Relaxed structures: Pd2AgSn

In Pd2AgSn, one Pd atom in 16 (next to 8 Pd and 4 Sn) was replaced by Cd, Pt or Au. All runs used one cell of 32 atoms, in which the atoms and the lattice relaxed.

Pd2AgSn (P4/mmm), relaxed in HISS:
{"group": "P4/mmm", "cell": {"a": 3.972, "c": 8.558}, "sites": [["Ag", "2e", 0, 0.5, 0.5], ["Pd", "2f", 0, 0.5, 0], ["Pd", "2h", 0.5, 0.5, 0.2525], ["Sn", "2g", 0, 0, 0.223]]}

Cd substituting for Pd (next to 8 Pd and 4 Sn) in Pd2AgSn (P4/mmm), 1 in 16, relaxed in r2SCAN:
{"group": "Immm", "cell": {"a": 7.73, "b": 8.186, "c": 17.296}, "sites": [["Ag", "4i", 0, 0, 0.2527], ["Ag", "4j", 0, 0.5, 0.2475], ["Ag", "8k", 0.25, 0.25, 0.25], ["Cd", "2d", 0, 0.5, 0], ["Pd", "2a", 0, 0, 0], ["Pd", "2b", 0, 0.5, 0.5], ["Pd", "2c", 0, 0, 0.5], ["Pd", "8m", 0.2319, 0.5, 0.3734], ["Pd", "8m", 0.2397, 0.5, 0.1253], ["Pd", "8n", 0.2421, 0.25, 0], ["Sn", "8l", 0, 0.2279, 0.1197], ["Sn", "8l", 0, 0.2413, 0.3888]]}

Cd substituting for Pd (next to 8 Pd and 4 Sn) in Pd2AgSn (P4/mmm), 1 in 16, relaxed in PBEsol:
{"group": "Immm", "cell": {"a": 7.766, "b": 8.085, "c": 16.954}, "sites": [["Ag", "4i", 0, 0, 0.2524], ["Ag", "4j", 0, 0.5, 0.2484], ["Ag", "8k", 0.25, 0.25, 0.25], ["Cd", "2d", 0, 0.5, 0], ["Pd", "2a", 0, 0, 0], ["Pd", "2b", 0, 0.5, 0.5], ["Pd", "2c", 0, 0, 0.5], ["Pd", "8m", 0.2364, 0.5, 0.3744], ["Pd", "8m", 0.2423, 0.5, 0.1252], ["Pd", "8n", 0.2433, 0.2497, 0], ["Sn", "8l", 0, 0.2317, 0.1207], ["Sn", "8l", 0, 0.2436, 0.387]]}

Pt substituting for Pd (next to 8 Pd and 4 Sn) in Pd2AgSn (P4/mmm), 1 in 16, relaxed in r2SCAN:
{"group": "Immm", "cell": {"a": 7.99, "b": 8.003, "c": 16.905}, "sites": [["Ag", "4i", 0, 0, 0.2497], ["Ag", "4j", 0, 0.5, 0.2486], ["Ag", "8k", 0.25, 0.25, 0.25], ["Pd", "2b", 0, 0.5, 0.5], ["Pd", "2c", 0, 0, 0.5], ["Pd", "2d", 0, 0.5, 0], ["Pd", "8l", 0, 0.2504, 0.1249], ["Pd", "8l", 0, 0.2511, 0.374], ["Pd", "8n", 0.25, 0.2493, 0.5], ["Pt", "2a", 0, 0, 0], ["Sn", "8m", 0.2489, 0, 0.3861], ["Sn", "8m", 0.2497, 0.5, 0.386]]}

Pt substituting for Pd (next to 8 Pd and 4 Sn) in Pd2AgSn (P4/mmm), 1 in 16, relaxed in PBEsol:
{"group": "Immm", "cell": {"a": 7.945, "b": 7.953, "c": 16.665}, "sites": [["Ag", "4i", 0, 0, 0.2514], ["Ag", "4j", 0, 0.5, 0.2498], ["Ag", "8k", 0.25, 0.25, 0.25], ["Pd", "2a", 0, 0, 0], ["Pd", "2b", 0, 0.5, 0.5], ["Pd", "2c", 0, 0, 0.5], ["Pd", "8m", 0.2494, 0, 0.1258], ["Pd", "8m", 0.2497, 0.5, 0.1246], ["Pd", "8n", 0.2497, 0.25, 0.5], ["Pt", "2d", 0, 0.5, 0], ["Sn", "8l", 0, 0.2488, 0.1155], ["Sn", "8l", 0, 0.2507, 0.3849]]}

Au substituting for Pd (next to 8 Pd and 4 Sn) in Pd2AgSn (P4/mmm), 1 in 16, relaxed in r2SCAN:
{"group": "Immm", "cell": {"a": 7.938, "b": 8.053, "c": 17.009}, "sites": [["Ag", "4i", 0, 0, 0.2491], ["Ag", "4j", 0, 0.5, 0.2515], ["Ag", "8k", 0.25, 0.25, 0.25], ["Au", "2a", 0, 0, 0], ["Pd", "2b", 0, 0.5, 0.5], ["Pd", "2c", 0, 0, 0.5], ["Pd", "2d", 0, 0.5, 0], ["Pd", "8m", 0.2446, 0, 0.3741], ["Pd", "8m", 0.2481, 0, 0.1257], ["Pd", "8n", 0.2476, 0.2506, 0], ["Sn", "8l", 0, 0.252, 0.3872], ["Sn", "8l", 0, 0.2589, 0.1169]]}

Au substituting for Pd (next to 8 Pd and 4 Sn) in Pd2AgSn (P4/mmm), 1 in 16, relaxed in PBEsol:
{"group": "Immm", "cell": {"a": 7.902, "b": 7.999, "c": 16.745}, "sites": [["Ag", "4i", 0, 0, 0.2494], ["Ag", "4j", 0, 0.5, 0.2516], ["Ag", "8k", 0.25, 0.25, 0.25], ["Au", "2a", 0, 0, 0], ["Pd", "2b", 0, 0.5, 0.5], ["Pd", "2c", 0, 0, 0.5], ["Pd", "2d", 0, 0.5, 0], ["Pd", "8m", 0.2456, 0, 0.3745], ["Pd", "8m", 0.248, 0, 0.1254], ["Pd", "8n", 0.2478, 0.2506, 0], ["Sn", "8l", 0, 0.2517, 0.3858], ["Sn", "8l", 0, 0.2581, 0.1181]]}

Au substituting for Pd (next to 8 Pd and 4 Sn) in Pd2AgSn (P4/mmm), 1 in 16, relaxed in HISS:
{"group": "Immm", "cell": {"a": 7.824, "b": 8.066, "c": 17.211}, "sites": [["Ag", "4i", 0, 0, 0.2487], ["Ag", "4j", 0, 0.5, 0.2516], ["Ag", "8k", 0.25, 0.25, 0.25], ["Au", "2a", 0, 0, 0], ["Pd", "2b", 0, 0.5, 0.5], ["Pd", "2c", 0, 0, 0.5], ["Pd", "2d", 0, 0.5, 0], ["Pd", "8m", 0.2426, 0, 0.373], ["Pd", "8m", 0.2465, 0, 0.1262], ["Pd", "8n", 0.2467, 0.2503, 0], ["Sn", "8l", 0, 0.2531, 0.3897], ["Sn", "8l", 0, 0.2609, 0.115]]}
